Computed properties of Ge2NbSiC2Sn2 (P3m1)

This crystal was modelled from GeSiCSn (P3m1; itself made from SiGe by substitution) by making a 1 + 1 superlattice of Si and Nb (0001) planes (on the ordered crystal's own axes).

We optimised the atoms and lattice with plane-wave PBEsol in VASP, keeping the symmetry. We then ran r2SCAN+rVV10 (VASP) on the result. For comparison we relaxed it with the machine-learned potential PET-MAD-S 1.6.

Computing times, on virtual CPUs of a shared server
Method | k-points | One run
PBEsol (VASP) | 11×11×3 | 2.4 min on 2 CPUs
r2SCAN+rVV10 (VASP) | 11×11×3 | 7 min on 2 CPUs
PET-MAD-S 1.6 | n/a | under 1 s on 1 CPU
One run is the wall time to compute the 8-atom cell from scratch, at fixed geometry with those k-points, plus any analysis of its bands, orbitals and charges, which differs between methods.

A machine-learned potential finds that this structure, once disturbed, distorts and gains at least 32 meV per atom. The density of states is a broadened average over interpolated bands, and can be 20% or more from the value at the Fermi level itself. The formation energy's elemental references include diamond-cubic C.

The crystal is trigonal (P3m1). Its primitive cell in fractional coordinates:
a, b, c = 3.624, 3.624, 13.165 Å; α, β, γ = 90°, 90°, 120°
C 0.6667 0.3333 0.9932
C 0.6667 0.3333 0.5231
Nb 0.6667 0.3333 0.1508
Si 0.6667 0.3333 0.6655
Ge 0 0 0.2645
Ge 0 0 0.743
Sn 0 0 0.4645
Sn 0 0 0.9455

Property | PBEsol | PET-MAD-S 1.6 | r2SCAN+rVV10
Formation energy (eV/atom) | 0.561 | 0.499 | n/a
Volume per atom (Å³) | 18.72 | 18.97 | n/a
Bulk modulus (GPa) | n/a | 92 | n/a
Density of states within 0.4 eV of E_F (states/eV per atom) | 0.52 | n/a | 0.44

It has no band gap in PBEsol.

At 0 K, PET-MAD-S 1.6 finds it unstable, with imaginary vibration in a supercell of 32 atoms (down to 67i cm⁻¹). In PBEsol it is unstable against its elements.